Relaxed structures: MgZn4O5

Biaxial strain was applied to MgZn4O5 in the (0001) plane. Positive strain is tensile. Indices refer to the conventional cell of the ordered crystal (R3m). On the cubic axes of the simpler crystal in which Mg and Zn aren't told apart, (0001) is of the type {111}. The atoms and the rest of the lattice relaxed, so that the only stress is the imposed one.

MgZn4O5 (R3m), -0.5% biaxial strain in the (0001) plane, relaxed in PBEsol:
{"group": "R3m", "cell": {"a": 3.207, "c": 39.486}, "sites": [["Mg", "3a", 0, 0, 0.2005], ["O", "3a", 0, 0, 0.1504], ["O", "3a", 0, 0, 0.35], ["O", "3a", 0, 0, 0.5499], ["O", "3a", 0, 0, 0.75], ["O", "3a", 0, 0, 0.95], ["Zn", "3a", 0, 0, 0.3999], ["Zn", "3a", 0, 0, 0.5996], ["Zn", "3a", 0, 0, 0.7998], ["Zn", "3a", 0, 0, 0.9998]]}

MgZn4O5 (R3m), +0.5% biaxial strain in the (0001) plane, relaxed in PBEsol:
{"group": "R3m", "cell": {"a": 3.239, "c": 39.16}, "sites": [["Mg", "3a", 0, 0, 0.2007], ["O", "3a", 0, 0, 0.1501], ["O", "3a", 0, 0, 0.3498], ["O", "3a", 0, 0, 0.5496], ["O", "3a", 0, 0, 0.7497], ["O", "3a", 0, 0, 0.9498], ["Zn", "3a", 0, 0, 0.0002], ["Zn", "3a", 0, 0, 0.4001], ["Zn", "3a", 0, 0, 0.5999], ["Zn", "3a", 0, 0, 0.8]]}

MgZn4O5 (R3m), +1% biaxial strain in the (0001) plane, relaxed in PBEsol:
{"group": "R3m", "cell": {"a": 3.255, "c": 39.0}, "sites": [["Mg", "3a", 0, 0, 0.2008], ["O", "3a", 0, 0, 0.15], ["O", "3a", 0, 0, 0.3496], ["O", "3a", 0, 0, 0.5495], ["O", "3a", 0, 0, 0.7496], ["O", "3a", 0, 0, 0.9497], ["Zn", "3a", 0, 0, 0.0003], ["Zn", "3a", 0, 0, 0.4003], ["Zn", "3a", 0, 0, 0.6001], ["Zn", "3a", 0, 0, 0.8002]]}

MgZn4O5 (R3m), +1% biaxial strain in the (0001) plane, other dimensions held, relaxed in PBEsol:
{"group": "R3m", "cell": {"a": 3.255, "c": 39.322}, "sites": [["Mg", "3a", 0, 0, 0.2007], ["O", "3a", 0, 0, 0.1501], ["O", "3a", 0, 0, 0.3497], ["O", "3a", 0, 0, 0.5497], ["O", "3a", 0, 0, 0.7497], ["O", "3a", 0, 0, 0.9498], ["Zn", "3a", 0, 0, 0.0002], ["Zn", "3a", 0, 0, 0.4001], ["Zn", "3a", 0, 0, 0.6], ["Zn", "3a", 0, 0, 0.8]]}
